Relaxed structures: LiFeI4

In LiFeI4, the spins of the Fe atoms were started parallel, alternating in sign from one plane of Fe to the next, or absent. Indices refer to the conventional cell of the ordered crystal (P2/m). On the hexagonal axes of the simpler crystal in which Li and Fe aren't told apart, (010) is of the type {11-20} and (100) is of the type {0001}. The atoms, the lattice and the sizes of the moments relaxed in each state.

LiFeI4 (P2/m), spins ferromagnetic, relaxed in r2SCAN+rVV10 (VASP):
{"group": "P2/m", "cell": {"a": 7.081, "b": 4.037, "c": 7.096, "beta": 108.34}, "sites": [["Fe", "1e", 0.5, 0.5, 0], ["I", "2m", 0.2643, 0, 0.7567], ["I", "2n", 0.2626, 0.5, 0.2354], ["Li", "1a", 0, 0, 0]]}

LiFeI4 (P2/m), spins ferromagnetic, relaxed in rev-vdW-DF2 (VASP):
{"group": "P2/m", "cell": {"a": 6.899, "b": 4.014, "c": 6.98, "beta": 107.23}, "sites": [["Fe", "1f", 0, 0.5, 0.5], ["I", "2m", 0.2466, 0, 0.7345], ["I", "2n", 0.2415, 0.5, 0.2617], ["Li", "1a", 0, 0, 0]]}

LiFeI4 (P2/m), spins alternating (010) planes, relaxed in r2SCAN+rVV10 (VASP):
{"group": "P2/m", "cell": {"a": 7.017, "b": 8.139, "c": 7.026, "beta": 107.68}, "sites": [["Fe", "1c", 0, 0, 0.5], ["Fe", "1f", 0, 0.5, 0.5], ["I", "2m", 0.2369, 0, 0.2604], ["I", "2n", 0.2365, 0.5, 0.2603], ["I", "4o", 0.2428, 0.2499, 0.733], ["Li", "2i", 0, 0.2495, 0]]}

LiFeI4 (P2/m), spins alternating (010) planes, relaxed in rev-vdW-DF2 (VASP):
{"group": "P2/m", "cell": {"a": 6.897, "b": 4.081, "c": 6.956, "beta": 107.8}, "sites": [["Fe", "1f", 0, 0.5, 0.5], ["I", "2m", 0.2447, 0, 0.7339], ["I", "2n", 0.2402, 0.5, 0.2631], ["Li", "1a", 0, 0, 0]]}

LiFeI4 (P2/m), no spin, relaxed in r2SCAN+rVV10 (VASP):
{"group": "P2/m", "cell": {"a": 6.998, "b": 3.818, "c": 7.036, "beta": 107.53}, "sites": [["Fe", "1f", 0, 0.5, 0.5], ["I", "2m", 0.2245, 0, 0.7218], ["I", "2n", 0.2368, 0.5, 0.2753], ["Li", "1a", 0, 0, 0]]}

LiFeI4 (P2/m), no spin, relaxed in rev-vdW-DF2 (VASP):
{"group": "P2/m", "cell": {"a": 6.834, "b": 3.874, "c": 6.984, "beta": 107.7}, "sites": [["Fe", "1f", 0, 0.5, 0.5], ["I", "2m", 0.2271, 0, 0.7169], ["I", "2n", 0.2399, 0.5, 0.2704], ["Li", "1a", 0, 0, 0]]}
